Relaxed structures: MgAuSn

Hydrostatic pressure was applied to MgAuSn. The atoms and the lattice relaxed at each pressure.

MgAuSn (F-43m), relaxed in PBE+D3(BJ) (CP2K):
{"group": "F-43m", "cell": {"a": 6.46}, "sites": [["Au", "4c", 0.25, 0.25, 0.25], ["Mg", "4a", 0, 0, 0], ["Sn", "4b", 0, 0, 0.5]]}

MgAuSn (F-43m), at 1.5 GPa, relaxed in PBE (VASP):
{"group": "F-43m", "cell": {"a": 6.465}, "sites": [["Au", "4c", 0.25, 0.25, 0.25], ["Mg", "4a", 0, 0, 0], ["Sn", "4b", 0, 0, 0.5]]}

MgAuSn (F-43m), at 1.5 GPa, relaxed in PBEsol (GPAW):
{"group": "F-43m", "cell": {"a": 6.378}, "sites": [["Au", "4c", 0.25, 0.25, 0.25], ["Mg", "4a", 0, 0, 0], ["Sn", "4b", 0, 0, 0.5]]}

MgAuSn (F-43m), at 1.5 GPa, relaxed in PBE+D3(BJ) (CP2K):
{"group": "F-43m", "cell": {"a": 6.419}, "sites": [["Au", "4c", 0.25, 0.25, 0.25], ["Mg", "4a", 0, 0, 0], ["Sn", "4b", 0, 0, 0.5]]}

MgAuSn (F-43m), at 3 GPa, relaxed in PBE (VASP):
{"group": "F-43m", "cell": {"a": 6.425}, "sites": [["Au", "4c", 0.25, 0.25, 0.25], ["Mg", "4a", 0, 0, 0], ["Sn", "4b", 0, 0, 0.5]]}

MgAuSn (F-43m), at 3 GPa, relaxed in PBEsol (GPAW):
{"group": "F-43m", "cell": {"a": 6.343}, "sites": [["Au", "4c", 0.25, 0.25, 0.25], ["Mg", "4a", 0, 0, 0], ["Sn", "4b", 0, 0, 0.5]]}

MgAuSn (F-43m), at 3 GPa, relaxed in PBE+D3(BJ) (CP2K):
{"group": "F-43m", "cell": {"a": 6.382}, "sites": [["Au", "4c", 0.25, 0.25, 0.25], ["Mg", "4a", 0, 0, 0], ["Sn", "4b", 0, 0, 0.5]]}

MgAuSn (F-43m), at 4.5 GPa, relaxed in PBE (VASP):
{"group": "F-43m", "cell": {"a": 6.388}, "sites": [["Au", "4c", 0.25, 0.25, 0.25], ["Mg", "4a", 0, 0, 0], ["Sn", "4b", 0, 0, 0.5]]}

MgAuSn (F-43m), at 4.5 GPa, relaxed in PBEsol (GPAW):
{"group": "F-43m", "cell": {"a": 6.31}, "sites": [["Au", "4c", 0.25, 0.25, 0.25], ["Mg", "4a", 0, 0, 0], ["Sn", "4b", 0, 0, 0.5]]}

MgAuSn (F-43m), at 4.5 GPa, relaxed in PBE+D3(BJ) (CP2K):
{"group": "F-43m", "cell": {"a": 6.347}, "sites": [["Au", "4c", 0.25, 0.25, 0.25], ["Mg", "4a", 0, 0, 0], ["Sn", "4b", 0, 0, 0.5]]}

MgAuSn (F-43m), at 6 GPa, relaxed in PBE (VASP):
{"group": "F-43m", "cell": {"a": 6.354}, "sites": [["Au", "4c", 0.25, 0.25, 0.25], ["Mg", "4a", 0, 0, 0], ["Sn", "4b", 0, 0, 0.5]]}

MgAuSn (F-43m), at 6 GPa, relaxed in PBEsol (GPAW):
{"group": "F-43m", "cell": {"a": 6.28}, "sites": [["Au", "4c", 0.25, 0.25, 0.25], ["Mg", "4a", 0, 0, 0], ["Sn", "4b", 0, 0, 0.5]]}

MgAuSn (F-43m), at 6 GPa, relaxed in r2SCAN (VASP):
{"group": "F-43m", "cell": {"a": 6.302}, "sites": [["Au", "4c", 0.25, 0.25, 0.25], ["Mg", "4a", 0, 0, 0], ["Sn", "4b", 0, 0, 0.5]]}

MgAuSn (F-43m), at 6 GPa, relaxed in PBE+D3(BJ) (CP2K):
{"group": "F-43m", "cell": {"a": 6.316}, "sites": [["Au", "4c", 0.25, 0.25, 0.25], ["Mg", "4a", 0, 0, 0], ["Sn", "4b", 0, 0, 0.5]]}
